Relaxed structures: Bi2Te3

In a sheet of Bi2Te3, every Bi atom was replaced by Sc or Sb. Each began in the structure of Bi2Te3, and the atoms and the in-plane lattice relaxed within its symmetry.

A sheet of Bi2Te3, relaxed in BLYP (VASP):
5
Lattice="4.5635 0 0 -2.2818 3.9521 0 0 0 20.5084" pbc="T T F"
Te 2.282 1.317 6.423
Bi 0 2.635 8.142
Te 0 0 10.254
Bi 2.282 1.317 12.366
Te 0 2.635 14.085

A sheet of Sb2Te3, relaxed in BLYP (VASP):
5
Lattice="4.4535 0 0 -2.2268 3.8569 0 0 0 19.9289" pbc="T T F"
Te 2.227 1.286 6.203
Sb 0 2.571 7.911
Te 0 0 9.964
Sb 2.227 1.286 12.018
Te 0 2.571 13.726
